Relaxed structures: ScZn2

In ScZn2, every Zn atom was replaced by Mg, Cu, Cd or Sn. Each began in the structure of ScZn2, and the atoms and the lattice relaxed within its symmetry.

ScMg2 (I41/amd), relaxed in PBE (VASP):
{"group": "I4_1/amd", "origin": 2, "cell": {"a": 4.915, "c": 22.838}, "sites": [["Mg", "4a", 0, 0.25, 0.875], ["Mg", "4b", 0, 0.25, 0.375], ["Mg", "8e", 0, 0.25, 0.0439], ["Sc", "8e", 0, 0.25, 0.2054]]}

ScCu2 (I41/amd), relaxed in PBE (VASP):
{"group": "I4_1/amd", "origin": 2, "cell": {"a": 3.992, "c": 23.315}, "sites": [["Cu", "4a", 0, 0.25, 0.875], ["Cu", "4b", 0, 0.25, 0.375], ["Cu", "8e", 0, 0.25, 0.043], ["Sc", "8e", 0, 0.25, 0.2011]]}

ScSn2 (I41/amd), relaxed in PBE (VASP):
{"group": "I4_1/amd", "origin": 2, "cell": {"a": 4.283, "c": 31.247}, "sites": [["Sc", "8e", 0, 0.25, 0.2017], ["Sn", "4a", 0, 0.25, 0.875], ["Sn", "4b", 0, 0.25, 0.375], ["Sn", "8e", 0, 0.25, 0.0334]]}

ScCd2 (I41/amd), held on the lattice of ScZn2, relaxed in PBE (VASP):
{"group": "I4_1/amd", "origin": 2, "cell": {"a": 4.245, "c": 23.136}, "sites": [["Cd", "4a", 0, 0.25, 0.875], ["Cd", "4b", 0, 0.25, 0.375], ["Cd", "8e", 0, 0.25, 0.0422], ["Sc", "8e", 0, 0.25, 0.2056]]}
